Relaxed structures: AlGaF6

One point defect at a time was put into AlGaF6: Al vacancy; Al-on-Ga antisite; Al interstitial. The perfect cell has 32 atoms. Its lattice was held, and the atoms relaxed.

A neutral Al vacancy in AlGaF6 (P4/mmm), 32-atom cell, spin-polarized, relaxed in PBEsol (GPAW):
{"group": "I4/mmm", "cell": {"a": 10.528, "c": 7.482}, "sites": [["Al", "2b", 0, 0, 0.5], ["Al", "4c", 0, 0.5, 0], ["F", "4d", 0, 0.5, 0.25], ["F", "4e", 0, 0, 0.2582], ["F", "8f", 0.25, 0.25, 0.25], ["F", "8h", 0.1201, 0.1201, 0], ["F", "8h", 0.1225, 0.1225, 0.5], ["F", "16l", 0.1211, 0.3786, 0.5], ["Ga", "8h", 0.2478, 0.2478, 0]]}

A neutral Al-on-Ga antisite in AlGaF6 (P4/mmm), 32-atom cell, relaxed in PBEsol (GPAW):
{"group": "I4/mmm", "cell": {"a": 10.528, "c": 7.482}, "sites": [["Al", "2a", 0, 0, 0], ["Al", "8h", 0.2478, 0.2478, 0], ["F", "4d", 0, 0.5, 0.25], ["F", "4e", 0, 0, 0.2428], ["F", "8f", 0.25, 0.25, 0.25], ["F", "8h", 0.1242, 0.1242, 0], ["F", "8h", 0.129, 0.129, 0.5], ["F", "16l", 0.1274, 0.3701, 0], ["Ga", "2b", 0, 0, 0.5], ["Ga", "4c", 0, 0.5, 0]]}

A neutral Al interstitial in AlGaF6 (P4/mmm), 32-atom cell, relaxed in PBEsol (GPAW):
{"group": "Immm", "cell": {"a": 7.482, "b": 10.528, "c": 10.528}, "sites": [["Al", "2c", 0, 0, 0.5], ["Al", "8n", 0.2468, 0.2471, 0], ["F", "4g", 0, 0.2445, 0], ["F", "4h", 0, 0.2446, 0.5], ["F", "4i", 0, 0, 0.2381], ["F", "4j", 0, 0.5, 0.233], ["F", "16o", 0.2402, 0.3704, 0.3798], ["F", "16o", 0.2495, 0.1309, 0.3796], ["Ga", "8m", 0.2473, 0.5, 0.2529]]}
